Relaxed structures: NbTaSi2

A uniaxial stress strained NbTaSi2 along [001]. Positive strain is tensile. Indices refer to the conventional cell of the ordered crystal (Pmm2). The atoms and the rest of the lattice relaxed, so that the only stress is the imposed one.

NbTaSi2 (Pmm2), relaxed in PBE (VASP):
{"group": "Pmm2", "cell": {"a": 3.27, "b": 3.993, "c": 4.924}, "sites": [["Nb", "1a", 0, 0, 0.017], ["Si", "1b", 0, 0.5, 0.3815], ["Si", "1d", 0.5, 0.5, 0.8814], ["Ta", "1c", 0.5, 0, 0.5171]]}

NbTaSi2 (Pmm2), -1% uniaxial strain along [001], relaxed in PBEsol (Quantum ESPRESSO):
{"group": "Pmm2", "cell": {"a": 3.248, "b": 3.986, "c": 4.809}, "sites": [["Nb", "1a", 0, 0, 0.0144], ["Si", "1b", 0, 0.5, 0.3847], ["Si", "1d", 0.5, 0.5, 0.8838], ["Ta", "1c", 0.5, 0, 0.5141]]}

NbTaSi2 (Pmm2), -1% uniaxial strain along [001], relaxed in PBE (VASP):
{"group": "Pmm2", "cell": {"a": 3.282, "b": 4.0, "c": 4.875}, "sites": [["Nb", "1a", 0, 0, 0.0153], ["Si", "1b", 0, 0.5, 0.3834], ["Si", "1d", 0.5, 0.5, 0.8831], ["Ta", "1c", 0.5, 0, 0.5152]]}

NbTaSi2 (Pmm2), -2% uniaxial strain along [001], relaxed in PBEsol (Quantum ESPRESSO):
{"group": "Pmm2", "cell": {"a": 3.26, "b": 3.993, "c": 4.76}, "sites": [["Nb", "1a", 0, 0, 0.0124], ["Si", "1b", 0, 0.5, 0.3869], ["Si", "1d", 0.5, 0.5, 0.8856], ["Ta", "1c", 0.5, 0, 0.512]]}

NbTaSi2 (Pmm2), -2% uniaxial strain along [001], relaxed in PBE (VASP):
{"group": "Pmm2", "cell": {"a": 3.294, "b": 4.006, "c": 4.826}, "sites": [["Nb", "1a", 0, 0, 0.0135], ["Si", "1b", 0, 0.5, 0.3855], ["Si", "1d", 0.5, 0.5, 0.8848], ["Ta", "1c", 0.5, 0, 0.5132]]}

NbTaSi2 (Pmm2), -3% uniaxial strain along [001], relaxed in PBEsol (Quantum ESPRESSO):
{"group": "Pmm2", "cell": {"a": 3.278, "b": 3.994, "c": 4.712}, "sites": [["Nb", "1a", 0, 0, 0.0098], ["Si", "1b", 0, 0.5, 0.3898], ["Si", "1d", 0.5, 0.5, 0.8881], ["Ta", "1c", 0.5, 0, 0.5093]]}

NbTaSi2 (Pmm2), -3% uniaxial strain along [001], relaxed in PBE (VASP):
{"group": "Pmm2", "cell": {"a": 3.31, "b": 4.01, "c": 4.777}, "sites": [["Nb", "1a", 0, 0, 0.0113], ["Si", "1b", 0, 0.5, 0.3881], ["Si", "1d", 0.5, 0.5, 0.8869], ["Ta", "1c", 0.5, 0, 0.5108]]}

NbTaSi2 (Pmm2), -3% uniaxial strain along [001], other dimensions held, relaxed in PBEsol (Quantum ESPRESSO):
{"group": "Pmm2", "cell": {"a": 3.237, "b": 3.978, "c": 4.712}, "sites": [["Nb", "1a", 0, 0, 0.0109], ["Si", "1b", 0, 0.5, 0.3883], ["Si", "1d", 0.5, 0.5, 0.8872], ["Ta", "1c", 0.5, 0, 0.5106]]}

NbTaSi2 (Pmm2), -3% uniaxial strain along [001], other dimensions held, relaxed in PBE (VASP):
{"group": "Pmm2", "cell": {"a": 3.27, "b": 3.994, "c": 4.777}, "sites": [["Nb", "1a", 0, 0, 0.0122], ["Si", "1b", 0, 0.5, 0.3866], ["Si", "1d", 0.5, 0.5, 0.8863], ["Ta", "1c", 0.5, 0, 0.512]]}
